Relaxed structures: Pb2MoWO8

One point defect at a time was put into Pb2MoWO8: O vacancy (next to 1 W); Pb vacancy (site 1 of 2); H interstitial. The perfect cell has 24 atoms. Its lattice was held, and the atoms relaxed.

A neutral O vacancy (next to 1 W) in Pb2MoWO8 (I-4), 24-atom cell, relaxed in PBEsol (Quantum ESPRESSO):
23
Lattice="-2.7199 -2.7199 -5.9667 2.7199 2.7199 -5.9667 5.4398 -5.4398 0" pbc="T T T"
Mo 0.058 -0.007 -11.795
O 4.212 -3.521 -9.99
O 1.399 -1.853 -9.965
W 5.452 -2.753 -8.927
O -1.028 -1.582 -8.054
O 6.202 -4.059 -7.966
O 4.627 -1.506 -7.923
O 3.35 -3.964 -7.016
O 1.946 -1.396 -6.986
Pb 0.036 -5.396 -5.957
Mo 2.777 -2.639 -6.007
Pb 0.225 -0.088 -5.702
O 4.137 -1.893 -5.105
O 1.534 -3.358 -4.963
O -1.334 -1.887 -4.99
O 7.097 -3.597 -4.677
O 4.021 -4.65 -3.911
W 2.601 0.176 -3.273
Pb 5.376 -2.686 -2.973
Pb 0.086 -2.686 -2.925
O 3.041 -1.34 -2.466
O 4.585 -4.321 -0.866
O 0.717 -1.329 -0.82

A neutral Pb vacancy (site 1 of 2) in Pb2MoWO8 (I-4), 24-atom cell, relaxed in PBEsol (Quantum ESPRESSO):
23
Lattice="-2.7199 -2.7199 -5.9667 2.7199 2.7199 -5.9667 5.4398 -5.4398 0" pbc="T T T"
Mo 0 0 -11.765
O 4.439 -4.003 -10.068
O 1.001 -1.436 -10.068
W 5.514 -3.003 -9.03
W -0.075 -2.437 -9.03
O 0.976 -3.556 -8.14
O 4.464 -1.883 -8.14
O 6.265 -4.205 -7.903
O -0.825 -1.235 -7.903
O 3.594 -4.161 -6.791
O 1.846 -1.278 -6.791
Mo 2.72 -2.72 -6.004
Pb 0 0 -5.934
O 6.673 -3.71 -5.076
O -1.233 -1.729 -5.076
O 1.55 -3.44 -4.95
O 3.89 -2 -4.95
O 4.085 -4.753 -3.91
O 1.355 -0.686 -3.91
Pb 0.143 -2.742 -2.967
Pb 5.297 -2.698 -2.967
O 4.708 -4.317 -0.915
O 0.732 -1.122 -0.915

A neutral H interstitial in Pb2MoWO8 (I-4), 24-atom cell, spin-polarized, relaxed in PBEsol (Quantum ESPRESSO):
25
Lattice="-2.7199 -2.7199 -5.9667 2.7199 2.7199 -5.9667 5.4398 -5.4398 0" pbc="T T T"
O 4.136 -3.554 -9.985
O 0.917 -2.053 -9.683
W 5.422 -2.804 -8.997
Pb 2.643 -0.193 -8.907
O 6.176 -4.145 -8.064
O 0.801 -4.275 -7.979
O 4.602 -1.586 -7.947
O -1.046 -1.677 -7.673
O 3.478 -4.118 -6.96
O 1.881 -1.608 -6.908
Mo -2.416 -2.592 -6.3
Mo 2.734 -2.853 -5.952
Pb 5.424 -0.141 -6.008
Pb 0.085 -0.037 -5.952
H 6.168 -2.834 -5.526
O 6.925 -3.462 -5.375
O 4.051 -2.083 -5.033
O -1.424 -2.009 -4.985
O 1.504 -3.627 -4.945
O 3.997 -4.726 -3.999
O 1.36 -0.938 -3.983
Pb 5.37 -2.78 -2.874
W 2.485 -0.268 -2.763
O 0.933 -1.351 -1.308
O 4.517 -4.122 -1.063
